Monoclinic MnCo2ZnF8 from first principles

This crystal was derived from Co3ZnF8 (P2/m; itself made from CoF2 by substitution) by replacing 33.3% of the Co by Mn in an ordered pattern.

Method
We optimised the atoms and lattice with plane-wave PBE in GPAW, keeping the symmetry. We then ran the hybrid HSEsol (VASP) and PBE+U (VASP; U = 4 eV on Mn d, U = 4 eV on Co d, U = 7.5 eV on Zn d) on the result.

Computing times, on virtual CPUs of a shared server
Method | k-points | One run
PBE (GPAW) | 5×7×3 | 3.7 min on 8 CPUs
PBE+U (VASP) | 5×7×3 | not given
r2SCAN (Quantum ESPRESSO) | 5×7×3 | not given
HSEsol (VASP) | 3×4×2 | not given
One run is the wall time to compute the 12-atom cell from scratch, at fixed geometry with those k-points, plus any analysis of its bands, orbitals and charges, which differs between methods.

The formation energy's elemental references include antiferromagnetic fcc Mn. The spins were started parallel, and another order may lie lower.

Structure
The crystal is monoclinic (Pm). Its primitive cell in extended XYZ format, in Å:
12
Lattice="0 4.7998 0.0055 -3.25 0 0 0 0.0207 9.6096" pbc="T T T"
F 0 1.513 8.751
F 0 3.347 0.982
F -1.625 0.938 1.48
F -1.625 3.839 8.209
F 0 1.462 3.816
F 0 3.32 5.684
F -1.625 0.987 6.215
F -1.625 3.875 3.323
Mn 0 0.019 7.211
Co -1.625 2.401 0.075
Co 0 4.801 2.397
Zn -1.625 2.409 4.743

Properties
Band gap (eV): PBE gives 0.50, HSEsol gives 4.19, PBE+U gives 0.00
Formation energy (eV/atom): PBE gives −1.985
Spin moment per atom (μB): PBE gives 0.92, HSEsol gives 0.92, PBE+U gives 0.92
Volume per atom (Å³): PBE gives 12.49

In PBE the valence edge is mainly Mn d; the conduction edge is mainly Co d. Local-orbital LDA in the program CP2K has no result, as it didn't converge within the allowed steps.

Stability
At 0 K, the machine-learned potential SevenNet-0 finds no imaginary vibration in a supercell of 48 atoms.